Crystal record: ScLaPt2Al2 (P-3m1)

ScLaPt2Al2 was modelled from MgLaPt2Al2 (P-3m1) by replacing Mg by Sc.

Method
The geometry is from r2SCAN (our DFT code, 500 eV cutoff) under symmetry constraints. Values from the hybrid HSE06 (our DFT code), PBEsol (our DFT code) and the machine-learned potential SevenNet-l3i5 follow a separate relaxation.

Computing times, on virtual CPUs of a shared AMD EPYC server
Method | k-points | One run
r2SCAN (our DFT code) | 10×10×5 | 39 s on 1 CPU
PBEsol (our DFT code) | 10×10×5 | 30 s on 1 CPU
r2SCAN+SOC (our DFT code) | 10×10×5 | 63 s on 1 CPU
mBEEF (VASP) | 10×10×5 | not given
HSE06 (our DFT code) | 8×8×4 | 34 s on 4 CPUs
SevenNet-l3i5 | n/a | under 1 s on 1 CPU
One run is the wall time to compute the 6-atom cell from scratch, at fixed geometry with those k-points, plus any analysis of its bands, orbitals and charges, which differs between methods.

HSE06 tends to make a metal's bands too wide and its moments too large, so a GGA is often nearer to measurement. The density of states is a broadened average over interpolated bands, and can be 20% or more from the value at the Fermi level itself.

Structure
The crystal is trigonal (P-3m1). Its primitive cell in extended XYZ format, in Å:
6
Lattice="4.4514 0 0 -2.2257 3.8551 0 0 0 7.0908" pbc="T T T"
Sc 0 0 3.545
Al 0 2.57 4.874
Al 2.226 1.285 2.217
La 0 0 0
Pt 0 2.57 2.129
Pt 2.226 1.285 4.961

Stability
At 0 K, r2SCAN finds no imaginary vibration at the zone centre, though SevenNet-l3i5 finds it unstable, with imaginary vibration in a supercell of 24 atoms (down to 29i cm⁻¹).

Properties
Property | r2SCAN | HSE06 | PBEsol | SevenNet-l3i5
Formation energy (eV/atom) | −1.151 | −1.208 | −1.037 | −1.063
Volume per atom (Å³) | 20.28 | 20.14 | 19.68 | 20.55
Bulk modulus (GPa) | n/a | n/a | 104 | 92
Density of states at E_F (states/eV per atom) | 0.69 | 0.49 | 0.69 | n/a
Shear modulus (GPa) | n/a | n/a | 22 | 18
Highest phonon at Γ (cm⁻¹) | 330 | 326 | 331 | 278

It has no band gap in r2SCAN. It has none in HSE06 either.